Relaxed structures: ZnPbS2

In ZnPbS2, every S atom was replaced by O or Se. Each began in the structure of ZnPbS2, and the atoms and the lattice relaxed within its symmetry.

ZnPbS2 (P4mm), unstable to distortion according to a learned potential, relaxed in r2SCAN (VASP):
{"group": "P4mm", "cell": {"a": 4.839, "c": 4.001}, "sites": [["Pb", "1a", 0, 0, 0.3], ["S", "2c", 0, 0.5, 0.9079], ["Zn", "1b", 0.5, 0.5, 0.8841]]}

ZnPbO2 (P4mm), relaxed in r2SCAN (VASP):
{"group": "P4mm", "cell": {"a": 3.969, "c": 4.328}, "sites": [["O", "2c", 0, 0.5, 0.9491], ["Pb", "1a", 0, 0, 0.2354], ["Zn", "1b", 0.5, 0.5, 0.8664]]}

ZnPbSe2 (P4mm), held on the lattice of ZnPbS2, relaxed in r2SCAN (VASP):
{"group": "P4mm", "cell": {"a": 4.838, "c": 4.002}, "sites": [["Pb", "1a", 0, 0, 0.3759], ["Se", "2c", 0, 0.5, 0.875], ["Zn", "1b", 0.5, 0.5, 0.874]]}
